Computed properties of TlGaSSe (C2/m)

TlGaSSe was built from InGaSSe (C2/m; itself made from InSe by substitution) by replacing In by Tl.

Our DFT code relaxed the cell in r2SCAN+rVV10, with our DFT code's soft PAW datasets, plane waves to 500 eV, Gaussian smearing of 0.1 eV. That geometry also served for G0W0@r2SCAN (VASP). A copy was also relaxed with rVV10 (our DFT code).

Computing times, on virtual CPUs of a shared AMD EPYC server
Method | k-points | One run
r2SCAN+rVV10 (our DFT code) | 10×10×4 | 78 s on 2 CPUs
r2SCAN+rVV10 (VASP) | 10×10×4 | not given
rVV10 (our DFT code) | 10×10×4 | 75 s on 1 CPU
r2SCAN (our DFT code) | 10×10×4 | 85 s on 1 CPU
SCAN+rVV10 (VASP) | 10×10×4 | not given
HSE06 (our DFT code) | 6×6×2 | 72 s on 2 CPUs
DD-r2SCANH (our DFT code) | 6×6×2 | 1.7 min on 2 CPUs
G0W0@r2SCAN (VASP) | 4×4×2 | not given
evGW0@PBEsol (VASP) | 4×4×2 | not given
One run is the wall time to compute the 8-atom cell from scratch, at fixed geometry with those k-points, plus any analysis of its bands, orbitals and charges, which differs between methods. One run of DD-r2SCANH (our DFT code) leaves out the run for its permittivity.

The G0W0@r2SCAN gap is rough, as its basis and k-mesh aren't fully converged. Spin-orbit coupling is left out of the properties listed below, though the crystal holds Tl. The formation energy's elemental references include the S8 molecule.

Property | Method and value
Band gap (eV) | r2SCAN+rVV10 gives 0.55, G0W0@r2SCAN gives 1.06, rVV10 gives 0.10
Formation energy (eV/atom) | r2SCAN+rVV10 gives −0.424, rVV10 gives −0.335
Volume per atom (Å³) | r2SCAN+rVV10 gives 24.60, rVV10 gives 25.86
Bulk modulus (GPa) | rVV10 gives 26

In r2SCAN+rVV10 the gap is indirect; the valence edge is mainly Se p and S p; the conduction edge is mainly Se p and Tl s. The self-consistent evGW0@PBEsol in the program VASP gives a band gap of 0.95 eV.

At 0 K, r2SCAN+rVV10 finds no imaginary vibration at the zone centre.

The crystal is monoclinic (C2/m). Its primitive cell in POSCAR format:
TlGaSSe
1.0
5.3652 -1.9505 -0.0427
5.3652 1.9505 -0.0427
-3.2454 0 9.4288
S Ga Se Tl
2 2 2 2
Direct
0.3408 0.3408 0.1349
0.6592 0.6592 0.8651
0.8859 0.8859 0.0163
0.1141 0.1141 0.9837
0.6774 0.6774 0.3064
0.3226 0.3226 0.6936
0.0974 0.0974 0.4394
0.9026 0.9026 0.5606